Triclinic RbKC2 from first principles

This crystal was modelled from RbNaC2 (Pmmn) by replacing Na by K, then rearranging the K and Rb atoms into a pattern of space group P-1.

How was it computed?
We optimised the atoms and lattice with plane-wave HSE06 in VASP, keeping the symmetry. For comparison we relaxed it with r2SCAN (VASP).

Computing times, on virtual CPUs of a shared Intel Xeon server
Method | k-points | One run
HSE06 (VASP) | 2×2×2 | 4.6 min on 8 CPUs
r2SCAN (VASP) | 4×4×4 | 3.3 min on 12 CPUs
HSEsol (VASP) | 2×2×2 | 2.7 min on 16 CPUs
One run is the wall time to compute the 16-atom cell from scratch, at fixed geometry with those k-points, plus any analysis of its bands, orbitals and charges, which differs between methods. Semilocal runs correct the energies, forces and stresses of HSE06 (VASP) for a coarse k-mesh, and a single run's time leaves them out.

The formation energy's elemental references include diamond-cubic C. The HSE06 k-mesh is coarse, which can put its gap about 0.05 eV off.

Where are the atoms?
The crystal is triclinic (P-1). Its primitive cell in fractional coordinates:
a, b, c = 7.097, 8.129, 9.195 Å; α, β, γ = 111.72°, 108.38°, 98.41°
C 0.7968 0.9188 0.7486
C 0.2904 0.3728 0.7255
C 0.2096 0.6272 0.2745
C 0.7032 0.0812 0.2514
C 0.4398 0.3056 0.7489
C 0.9498 0.8613 0.7388
C 0.0602 0.6944 0.2511
C 0.5502 0.1387 0.2612
K 0.4958 0.9939 0.4932
K 0.0042 0.0061 0.5068
K 0.0507 0.9697 0.1055
K 0.4493 0.0303 0.8945
Rb 0.9897 0.4938 0.4792
Rb 0.5103 0.5062 0.5208
Rb 0.5537 0.6431 0.1042
Rb 0.9463 0.3569 0.8958

What is known of its stability?
At 0 K, the machine-learned potential PET-OMAD-S finds no imaginary vibration in a supercell of 64 atoms. In HSE06 another ordering, of space group Pmmn, lies 19 meV/atom lower.

What does the calculation predict?
Method | Band gap (eV) | Formation energy (eV/atom) | Volume per atom (Å³)
HSE06 | 4.77 | 0.288 | 27.90
r2SCAN | 3.87 | 0.139 | 27.57

In HSE06 the gap is direct in this ordered cell; the valence edge is mainly C p; the conduction edge is mainly C p and Rb d. TASK in the program GPAW has no result, as it didn't converge within the allowed steps.